Relaxed structures: Ga3AlP2Sb2

A uniaxial stress strained Ga3AlP2Sb2 along [11-20]. Positive strain is tensile. The atoms and the rest of the lattice relaxed, so that the only stress is the imposed one.

Ga3AlP2Sb2 (P3m1), relaxed in optPBE-vdW (VASP):
{"group": "P3m1", "cell": {"a": 4.152, "c": 13.743}, "sites": [["Al", "1a", 0, 0, 0.2622], ["Ga", "1a", 0, 0, 0.762], ["Ga", "1c", "2/3", "1/3", 0.49], ["Ga", "1c", "2/3", "1/3", 0.9899], ["P", "1a", 0, 0, 0.4368], ["P", "1a", 0, 0, 0.9369], ["Sb", "1c", "2/3", "1/3", 0.1858], ["Sb", "1c", "2/3", "1/3", 0.6863]]}

Ga3AlP2Sb2 (P3m1), relaxed in HSE06 (our DFT code):
{"group": "P3m1", "cell": {"a": 4.095, "c": 13.552}, "sites": [["Al", "1a", 0, 0, 0.2621], ["Ga", "1a", 0, 0, 0.7617], ["Ga", "1c", "2/3", "1/3", 0.4904], ["Ga", "1c", "2/3", "1/3", 0.9895], ["P", "1a", 0, 0, 0.4377], ["P", "1a", 0, 0, 0.9368], ["Sb", "1c", "2/3", "1/3", 0.1852], ["Sb", "1c", "2/3", "1/3", 0.6864]]}

Ga3AlP2Sb2 (P3m1), -2% uniaxial strain along [11-20], relaxed in r2SCAN (our DFT code):
{"group": "Cm", "cell": {"a": 7.128, "b": 4.009, "c": 13.586, "beta": 90.0}, "sites": [["Al", "2a", 0.4999, 0.5, 0.2626], ["Ga", "2a", 0.0003, 0, 0.7623], ["Ga", "2a", 0.3343, 0, 0.4911], ["Ga", "2a", 0.3343, 0, 0.9895], ["P", "2a", 0.0025, 0, 0.4377], ["P", "2a", 0.0025, 0, 0.9364], ["Sb", "2a", 0.3296, 0, 0.1842], ["Sb", "2a", 0.33, 0, 0.6861]]}

Ga3AlP2Sb2 (P3m1), -2% uniaxial strain along [11-20], relaxed in PBEsol (our DFT code):
{"group": "Cm", "cell": {"a": 7.108, "b": 3.995, "c": 13.547, "beta": 90.01}, "sites": [["Al", "2a", 0.4998, 0.5, 0.737], ["Ga", "2a", 0.0005, 0, 0.2373], ["Ga", "2a", 0.3342, 0, 0.5094], ["Ga", "2a", 0.3343, 0, 0.0111], ["P", "2a", 0.0027, 0, 0.5617], ["P", "2a", 0.0029, 0, 0.0632], ["Sb", "2a", 0.3291, 0, 0.8164], ["Sb", "2a", 0.3298, 0, 0.3142]]}

Ga3AlP2Sb2 (P3m1), -2% uniaxial strain along [11-20], relaxed in optPBE-vdW (VASP):
{"group": "Cm", "cell": {"a": 7.24, "b": 4.069, "c": 13.774, "beta": 90.01}, "sites": [["Al", "2a", 0.4996, 0.5, 0.7373], ["Ga", "2a", 0.0004, 0, 0.2375], ["Ga", "2a", 0.3344, 0, 0.5098], ["Ga", "2a", 0.3346, 0, 0.0101], ["P", "2a", 0.0025, 0, 0.5633], ["P", "2a", 0.0028, 0, 0.0632], ["Sb", "2a", 0.3292, 0, 0.8148], ["Sb", "2a", 0.3298, 0, 0.3141]]}

Ga3AlP2Sb2 (P3m1), -2% uniaxial strain along [11-20], relaxed in HSE06 (our DFT code):
{"group": "Cm", "cell": {"a": 7.134, "b": 4.013, "c": 13.587, "beta": 90.0}, "sites": [["Al", "2a", 0.4999, 0.5, 0.2625], ["Ga", "2a", 0.0003, 0, 0.7622], ["Ga", "2a", 0.3342, 0, 0.4907], ["Ga", "2a", 0.3343, 0, 0.9896], ["P", "2a", 0.0025, 0, 0.4375], ["P", "2a", 0.0025, 0, 0.9367], ["Sb", "2a", 0.3296, 0, 0.1846], ["Sb", "2a", 0.33, 0, 0.6859]]}

Ga3AlP2Sb2 (P3m1), -1% uniaxial strain along [11-20], relaxed in r2SCAN (our DFT code):
{"group": "Cm", "cell": {"a": 7.107, "b": 4.05, "c": 13.569, "beta": 90.01}, "sites": [["Al", "2a", 0.5, 0.5, 0.7376], ["Ga", "2a", 0.0002, 0, 0.238], ["Ga", "2a", 0.3337, 0, 0.0106], ["Ga", "2a", 0.3337, 0, 0.509], ["P", "2a", 0.0012, 0, 0.5623], ["P", "2a", 0.0012, 0, 0.0635], ["Sb", "2a", 0.3315, 0, 0.8155], ["Sb", "2a", 0.3317, 0, 0.3136]]}

Ga3AlP2Sb2 (P3m1), -1% uniaxial strain along [11-20], relaxed in PBEsol (our DFT code):
{"group": "Cm", "cell": {"a": 7.084, "b": 4.035, "c": 13.528, "beta": 90.01}, "sites": [["Al", "2a", 0.5, 0.5, 0.7373], ["Ga", "2a", 0.0003, 0, 0.2376], ["Ga", "2a", 0.3337, 0, 0.5095], ["Ga", "2a", 0.3337, 0, 0.0112], ["P", "2a", 0.0013, 0, 0.5616], ["P", "2a", 0.0014, 0, 0.0631], ["Sb", "2a", 0.3313, 0, 0.8161], ["Sb", "2a", 0.3316, 0, 0.314]]}

Ga3AlP2Sb2 (P3m1), -1% uniaxial strain along [11-20], relaxed in optPBE-vdW (VASP):
{"group": "Cm", "cell": {"a": 7.216, "b": 4.111, "c": 13.759, "beta": 90.01}, "sites": [["Al", "2a", 0.4998, 0.5, 0.7376], ["Ga", "2a", 0.0002, 0, 0.2377], ["Ga", "2a", 0.3339, 0, 0.5099], ["Ga", "2a", 0.334, 0, 0.0101], ["P", "2a", 0.0013, 0, 0.5633], ["P", "2a", 0.0014, 0, 0.0632], ["Sb", "2a", 0.3313, 0, 0.8145], ["Sb", "2a", 0.3315, 0, 0.3139]]}

Ga3AlP2Sb2 (P3m1), -1% uniaxial strain along [11-20], relaxed in HSE06 (our DFT code):
{"group": "Cm", "cell": {"a": 7.114, "b": 4.054, "c": 13.57, "beta": 90.01}, "sites": [["Al", "2a", 0.5, 0.5, 0.7377], ["Ga", "2a", 0.0002, 0, 0.2381], ["Ga", "2a", 0.3337, 0, 0.5094], ["Ga", "2a", 0.3337, 0, 0.0104], ["P", "2a", 0.0012, 0, 0.5624], ["P", "2a", 0.0012, 0, 0.0632], ["Sb", "2a", 0.3315, 0, 0.8151], ["Sb", "2a", 0.3317, 0, 0.3138]]}

Ga3AlP2Sb2 (P3m1), +1% uniaxial strain along [11-20], relaxed in r2SCAN (our DFT code):
{"group": "Cm", "cell": {"a": 7.063, "b": 4.132, "c": 13.535, "beta": 90.0}, "sites": [["Al", "2a", 0.4999, 0.5, 0.7381], ["Ga", "2a", 0.0002, 0, 0.2384], ["Ga", "2a", 0.1672, 0.5, 0.5093], ["Ga", "2a", 0.1672, 0.5, 0.0107], ["P", "2a", 0.0012, 0, 0.5622], ["P", "2a", 0.0013, 0, 0.0633], ["Sb", "2a", 0.1647, 0.5, 0.815], ["Sb", "2a", 0.165, 0.5, 0.3132]]}

Ga3AlP2Sb2 (P3m1), +1% uniaxial strain along [11-20], relaxed in PBEsol (our DFT code):
{"group": "Cm", "cell": {"a": 7.036, "b": 4.117, "c": 13.491, "beta": 90.01}, "sites": [["Al", "2a", 0.4999, 0.5, 0.7377], ["Ga", "2a", 0.0003, 0, 0.238], ["Ga", "2a", 0.1671, 0.5, 0.5097], ["Ga", "2a", 0.1671, 0.5, 0.0113], ["P", "2a", 0.0013, 0, 0.5615], ["P", "2a", 0.0014, 0, 0.0629], ["Sb", "2a", 0.1646, 0.5, 0.8155], ["Sb", "2a", 0.1649, 0.5, 0.3136]]}

Ga3AlP2Sb2 (P3m1), +1% uniaxial strain along [11-20], relaxed in optPBE-vdW (VASP):
{"group": "Cm", "cell": {"a": 7.168, "b": 4.194, "c": 13.726, "beta": 90.01}, "sites": [["Al", "2a", 0.4997, 0.5, 0.738], ["Ga", "2a", 0.0001, 0, 0.2382], ["Ga", "2a", 0.1673, 0.5, 0.5101], ["Ga", "2a", 0.1674, 0.5, 0.0102], ["P", "2a", 0.0013, 0, 0.5632], ["P", "2a", 0.0015, 0, 0.063], ["Sb", "2a", 0.1646, 0.5, 0.814], ["Sb", "2a", 0.1648, 0.5, 0.3136]]}

Ga3AlP2Sb2 (P3m1), +1% uniaxial strain along [11-20], relaxed in HSE06 (our DFT code):
{"group": "Cm", "cell": {"a": 7.07, "b": 4.136, "c": 13.534, "beta": 90.0}, "sites": [["Al", "2a", 0.4999, 0.5, 0.7381], ["Ga", "2a", 0.0002, 0, 0.2385], ["Ga", "2a", 0.1672, 0.5, 0.5097], ["Ga", "2a", 0.1672, 0.5, 0.0106], ["P", "2a", 0.0012, 0, 0.5623], ["P", "2a", 0.0013, 0, 0.0631], ["Sb", "2a", 0.1647, 0.5, 0.8146], ["Sb", "2a", 0.165, 0.5, 0.3134]]}

Ga3AlP2Sb2 (P3m1), +2% uniaxial strain along [11-20], relaxed in r2SCAN (our DFT code):
{"group": "Cm", "cell": {"a": 7.042, "b": 4.172, "c": 13.517, "beta": 90.01}, "sites": [["Al", "2a", 0.4997, 0.5, 0.7383], ["Ga", "2a", 0.0002, 0, 0.2386], ["Ga", "2a", 0.1678, 0.5, 0.0108], ["Ga", "2a", 0.1678, 0.5, 0.5094], ["P", "2a", 0.0025, 0, 0.5621], ["P", "2a", 0.0026, 0, 0.0632], ["Sb", "2a", 0.1627, 0.5, 0.8147], ["Sb", "2a", 0.1632, 0.5, 0.3131]]}

Ga3AlP2Sb2 (P3m1), +2% uniaxial strain along [11-20], relaxed in PBEsol (our DFT code):
{"group": "Cm", "cell": {"a": 7.012, "b": 4.158, "c": 13.472, "beta": 90.0}, "sites": [["Al", "2a", 0.4996, 0.5, 0.7379], ["Ga", "2a", 0.0003, 0, 0.2382], ["Ga", "2a", 0.1678, 0.5, 0.5099], ["Ga", "2a", 0.1679, 0.5, 0.0114], ["P", "2a", 0.0029, 0, 0.5614], ["P", "2a", 0.003, 0, 0.0628], ["Sb", "2a", 0.1622, 0.5, 0.8153], ["Sb", "2a", 0.1629, 0.5, 0.3134]]}

Ga3AlP2Sb2 (P3m1), +2% uniaxial strain along [11-20], relaxed in optPBE-vdW (VASP):
{"group": "Cm", "cell": {"a": 7.145, "b": 4.236, "c": 13.709, "beta": 90.01}, "sites": [["Al", "2a", 0.4994, 0.5, 0.7381], ["Ga", "2a", 0.0001, 0, 0.2384], ["Ga", "2a", 0.168, 0.5, 0.5102], ["Ga", "2a", 0.1682, 0.5, 0.0103], ["P", "2a", 0.0027, 0, 0.5631], ["P", "2a", 0.003, 0, 0.0629], ["Sb", "2a", 0.1624, 0.5, 0.8137], ["Sb", "2a", 0.1629, 0.5, 0.3134]]}

Ga3AlP2Sb2 (P3m1), +2% uniaxial strain along [11-20], relaxed in HSE06 (our DFT code):
{"group": "Cm", "cell": {"a": 7.05, "b": 4.177, "c": 13.515, "beta": 90.01}, "sites": [["Al", "2a", 0.4997, 0.5, 0.7383], ["Ga", "2a", 0.0002, 0, 0.2388], ["Ga", "2a", 0.1678, 0.5, 0.5098], ["Ga", "2a", 0.1678, 0.5, 0.0106], ["P", "2a", 0.0026, 0, 0.5622], ["P", "2a", 0.0026, 0, 0.063], ["Sb", "2a", 0.1628, 0.5, 0.8143], ["Sb", "2a", 0.1633, 0.5, 0.3132]]}

Ga3AlP2Sb2 (P3m1), +2% uniaxial strain along [11-20], other dimensions held, relaxed in r2SCAN (our DFT code):
{"group": "Cm", "cell": {"a": 7.085, "b": 4.172, "c": 13.552, "beta": 90.0}, "sites": [["Al", "2a", 0.4998, 0.5, 0.2616], ["Ga", "2a", 0.0002, 0, 0.7613], ["Ga", "2a", 0.1675, 0.5, 0.4906], ["Ga", "2a", 0.1676, 0.5, 0.9893], ["P", "2a", 0.0018, 0, 0.4378], ["P", "2a", 0.0019, 0, 0.9367], ["Sb", "2a", 0.1637, 0.5, 0.1854], ["Sb", "2a", 0.1641, 0.5, 0.6871]]}

Ga3AlP2Sb2 (P3m1), +2% uniaxial strain along [11-20], other dimensions held, relaxed in PBEsol (our DFT code):
{"group": "Cm", "cell": {"a": 7.06, "b": 4.158, "c": 13.509, "beta": 90.0}, "sites": [["Al", "2a", 0.4998, 0.5, 0.262], ["Ga", "2a", 0.0003, 0, 0.7617], ["Ga", "2a", 0.1675, 0.5, 0.4901], ["Ga", "2a", 0.1676, 0.5, 0.9887], ["P", "2a", 0.002, 0, 0.4385], ["P", "2a", 0.0021, 0, 0.9371], ["Sb", "2a", 0.1635, 0.5, 0.1849], ["Sb", "2a", 0.164, 0.5, 0.6868]]}

Ga3AlP2Sb2 (P3m1), +2% uniaxial strain along [11-20], other dimensions held, relaxed in optPBE-vdW (VASP):
{"group": "Cm", "cell": {"a": 7.192, "b": 4.236, "c": 13.743, "beta": 90.0}, "sites": [["Al", "2a", 0.4996, 0.5, 0.2618], ["Ga", "2a", 0.0001, 0, 0.7616], ["Ga", "2a", 0.1677, 0.5, 0.4898], ["Ga", "2a", 0.1678, 0.5, 0.9898], ["P", "2a", 0.0019, 0, 0.4367], ["P", "2a", 0.0021, 0, 0.937], ["Sb", "2a", 0.1635, 0.5, 0.1864], ["Sb", "2a", 0.1639, 0.5, 0.6867]]}

Ga3AlP2Sb2 (P3m1), +2% uniaxial strain along [11-20], other dimensions held, relaxed in HSE06 (our DFT code):
{"group": "Cm", "cell": {"a": 7.092, "b": 4.177, "c": 13.552, "beta": 90.0}, "sites": [["Al", "2a", 0.4998, 0.5, 0.2616], ["Ga", "2a", 0.0002, 0, 0.7612], ["Ga", "2a", 0.1675, 0.5, 0.4902], ["Ga", "2a", 0.1676, 0.5, 0.9895], ["P", "2a", 0.0018, 0, 0.4377], ["P", "2a", 0.0019, 0, 0.9369], ["Sb", "2a", 0.1638, 0.5, 0.1859], ["Sb", "2a", 0.1641, 0.5, 0.6869]]}
